Orthorhombic MoVC from first principles

This crystal was modelled from TiVC (Cmmm; itself made from Ti2N by substitution) by replacing Ti by Mo.

How was it computed?
r2SCAN: meta-GGA DFT (our DFT code), gave the structure
PBEsol: plane-wave DFT (our DFT code), relaxed for itself

Computing times, on virtual CPUs of a shared AMD EPYC server
Method | k-points | One run
r2SCAN (our DFT code) | 8×8×12 | 35 s on 1 CPU
PBEsol (our DFT code) | 8×8×12 | 29 s on 1 CPU
r2SCAN+SOC (our DFT code) | 8×8×12 | 89 s on 1 CPU
r2SCAN-L (VASP) | 8×8×12 | not given
HSE06 (our DFT code) | 7×7×10 | 40 s on 4 CPUs
HISS (our DFT code) | 7×7×10 | 42 s on 4 CPUs
One run is the wall time to compute the 6-atom cell from scratch, at fixed geometry with those k-points, plus any analysis of its bands, orbitals and charges, which differs between methods.

A machine-learned potential finds that this structure, once disturbed, distorts and gains at least 92 meV per atom. The formation energy's elemental references include diamond-cubic C. The plasma energy is the unscreened one, from the bands' slopes on the Fermi surface, which was sampled on a fine grid of its own, and not on the k-mesh. It is not the plasmon's energy, which is shifted by transitions between bands. Among metals that have been measured, Drude fits to optical data mostly come within 10% of such values for simple and noble metals. They are up to about 40% lower for transition metals and their compounds, and lower still for strongly correlated ones. The mean over directions is a root mean square. The product ρλ of resistivity and mean free path follows from the Fermi surface alone, which was sampled on a fine grid of its own, and not on the k-mesh. It assumes one mean free path λ for all electrons, and gives neither ρ nor λ by itself. The smaller it is, the less resistivity a thin film's or wire's surfaces add. As a guide to real films it is rough: among metals that have been measured, fits to resistivity against thickness match it for some, and are larger for most, at times tenfold. The mean over directions is a harmonic one.

Where are the atoms?
The crystal is orthorhombic (Cmmm). Its primitive cell in POSCAR format:
MoVC
1.0
3.5599 -3.3392 0
3.5599 3.3392 0
0 0 2.9859
C Mo V
2 2 2
Direct
0.5 0.5 0.5
0 0 0
0.7919 0.7919 0.5
0.2081 0.2081 0.5
0.2988 0.7012 0
0.7012 0.2988 0

What is known of its stability?
At 0 K, PBEsol finds it unstable, with imaginary vibration at the zone centre (down to 104i cm⁻¹).

What does the calculation predict?
Formation energy (eV/atom): r2SCAN gives −0.303, PBEsol gives −0.301
Volume per atom (Å³): r2SCAN gives 11.83, PBEsol gives 11.63
Drude plasma energy (mean over directions), in eV: r2SCAN gives 4.40, PBEsol gives 4.45
Resistivity times mean free path, ρλ (mean over directions), in 10⁻¹⁶ Ω m²: r2SCAN gives 9.6, PBEsol gives 9.3

It has no band gap in r2SCAN, and the states at the Fermi level are mainly V d and Mo d. It has none in HSE06 or HISS either.